Relaxed structures: Ga4Te2SeS

In a sheet of Ga4Te2SeS, a fraction x of the Ga atoms was replaced by Al. Every composition used one cell of 16 atoms with 8 of these sites, and the atoms and the in-plane lattice relaxed.

A sheet of Ga4Te2SeS, relaxed in PBEsol (GPAW):
16
Lattice="-3.8726 6.6668 0 -3.8726 -6.6668 0 0 0 18.1174" pbc="T T F"
Te -3.873 -6.419 6.511
Te -3.873 0.248 6.511
Se -5.809 -3.087 6.684
Se -1.936 -3.087 6.684
Ga -3.873 -4.134 7.841
Ga -3.873 2.533 7.841
Ga -5.809 -0.919 7.853
Ga -1.936 -0.919 7.853
Ga -3.873 -4.119 10.288
Ga -5.809 -0.956 10.287
Ga -1.936 -0.956 10.287
Ga -3.873 2.547 10.288
S -5.809 -3.096 11.287
S -1.936 -3.096 11.287
Te -3.873 -6.427 11.624
Te -3.873 0.24 11.624

A sheet of Al3Ga5Te4Se2S2, relaxed in PBEsol (GPAW):
16
Lattice="-3.8698 6.6608 0 -3.8698 -6.6608 0 0 0 18.2029" pbc="T T F"
Te -3.885 -6.445 6.533
Te -3.854 0.216 6.533
Se -5.805 -3.071 6.701
Se -1.935 -3.069 6.685
Al -3.862 -4.121 7.769
Al -3.878 2.54 7.769
Ga -5.805 -0.893 7.911
Ga -1.935 -0.915 7.974
Ga -3.885 -4.101 10.272
Ga -3.855 2.56 10.272
Ga -5.805 -0.964 10.352
Al -1.935 -1.013 10.465
S -5.805 -3.098 11.337
S -1.935 -3.119 11.349
Te -3.859 -6.393 11.675
Te -3.881 0.268 11.675

A sheet of Al2Ga2Te2SeS, relaxed in PBEsol (GPAW):
16
Lattice="-3.8705 6.6578 0 -3.8705 -6.6578 0 0 0 18.2215" pbc="T T F"
Te -3.871 -6.45 6.532
Te -3.871 0.208 6.532
Se -5.806 -3.061 6.698
Se -1.935 -3.061 6.698
Al -3.871 -4.123 7.753
Al -3.871 2.535 7.753
Ga -5.806 -0.894 7.965
Ga -1.935 -0.894 7.965
Ga -3.871 -4.1 10.259
Ga -3.871 2.558 10.259
Al -5.806 -1.003 10.457
Al -1.935 -1.003 10.457
S -5.806 -3.109 11.348
S -1.935 -3.109 11.348
Te -3.871 -6.377 11.698
Te -3.871 0.28 11.698

A sheet of Al3GaTe2SeS, relaxed in PBEsol (GPAW):
16
Lattice="-3.8566 6.6481 0 -3.8566 -6.6481 0 0 0 18.2586" pbc="T T F"
Te -3.886 -6.402 6.541
Te -3.827 0.246 6.541
Se -5.785 -3.101 6.68
Se -1.928 -3.074 6.686
Al -3.839 -4.093 7.848
Al -5.785 -0.946 7.792
Al -3.874 2.555 7.848
Ga -1.928 -0.937 7.966
Ga -5.785 -0.962 10.289
Al -3.88 -4.069 10.418
Al -3.834 2.579 10.418
Al -1.928 -0.988 10.463
S -5.785 -3.088 11.4
S -1.928 -3.104 11.392
Te -3.831 -6.412 11.716
Te -3.883 0.236 11.716

A sheet of Al4Te2SeS, relaxed in PBEsol (GPAW):
16
Lattice="-3.852 6.6344 0 -3.852 -6.6344 0 0 0 18.2958" pbc="T T F"
Te -3.852 -6.38 6.524
Te -3.852 0.255 6.524
Se -5.778 -3.08 6.689
Se -1.926 -3.08 6.689
Al -3.852 -4.087 7.86
Al -5.778 -0.94 7.867
Al -1.926 -0.94 7.867
Al -3.852 2.548 7.86
Al -3.852 -4.066 10.437
Al -5.778 -0.984 10.431
Al -1.926 -0.984 10.431
Al -3.852 2.568 10.437
S -5.778 -3.089 11.425
S -1.926 -3.089 11.425
Te -3.852 -6.39 11.769
Te -3.852 0.245 11.769
